Relaxed structures: Bi

Hydrostatic pressure was applied to Bi. The atoms and the lattice relaxed at each pressure.

Bi (R-3m), at 1 GPa, relaxed in PBEsol (VASP):
{"group": "R-3m", "cell": {"a": 4.506, "c": 11.466}, "sites": [["Bi", "6c", 0, 0, 0.2379]]}

Bi (R-3m), at 1 GPa, relaxed in PBE (GPAW):
{"group": "R-3m", "cell": {"a": 4.558, "c": 11.856}, "sites": [["Bi", "6c", 0, 0, 0.2356]]}

Bi (R-3m), at 1 GPa, relaxed in r2SCAN (VASP):
{"group": "R-3m", "cell": {"a": 4.523, "c": 11.98}, "sites": [["Bi", "6c", 0, 0, 0.2341]]}

Bi (R-3m), at 1 GPa, relaxed in LDA (CP2K):
{"group": "R-3m", "cell": {"a": 4.463, "c": 11.515}, "sites": [["Bi", "6c", 0, 0, 0.236]]}

Bi (R-3m), at 2 GPa, relaxed in PBEsol (VASP):
{"group": "R-3m", "cell": {"a": 4.484, "c": 11.336}, "sites": [["Bi", "6c", 0, 0, 0.2389]]}

Bi (R-3m), at 2 GPa, relaxed in PBE (GPAW):
{"group": "R-3m", "cell": {"a": 4.535, "c": 11.662}, "sites": [["Bi", "6c", 0, 0, 0.2369]]}

Bi (R-3m), at 2 GPa, relaxed in r2SCAN (VASP):
{"group": "R-3m", "cell": {"a": 4.504, "c": 11.759}, "sites": [["Bi", "6c", 0, 0, 0.2354]]}

Bi (R-3m), at 2 GPa, relaxed in LDA (CP2K):
{"group": "R-3m", "cell": {"a": 4.443, "c": 11.376}, "sites": [["Bi", "6c", 0, 0, 0.2369]]}

Bi (R-3m), at 4 GPa, relaxed in PBEsol (VASP):
{"group": "R-3m", "cell": {"a": 4.446, "c": 11.131}, "sites": [["Bi", "6c", 0, 0, 0.2404]]}

Bi (R-3m), at 4 GPa, relaxed in PBE (GPAW):
{"group": "R-3m", "cell": {"a": 4.495, "c": 11.379}, "sites": [["Bi", "6c", 0, 0, 0.239]]}

Bi (R-3m), at 4 GPa, relaxed in r2SCAN (VASP):
{"group": "R-3m", "cell": {"a": 4.469, "c": 11.452}, "sites": [["Bi", "6c", 0, 0, 0.2375]]}

Bi (R-3m), at 4 GPa, relaxed in LDA (CP2K):
{"group": "R-3m", "cell": {"a": 4.406, "c": 11.163}, "sites": [["Bi", "6c", 0, 0, 0.2385]]}
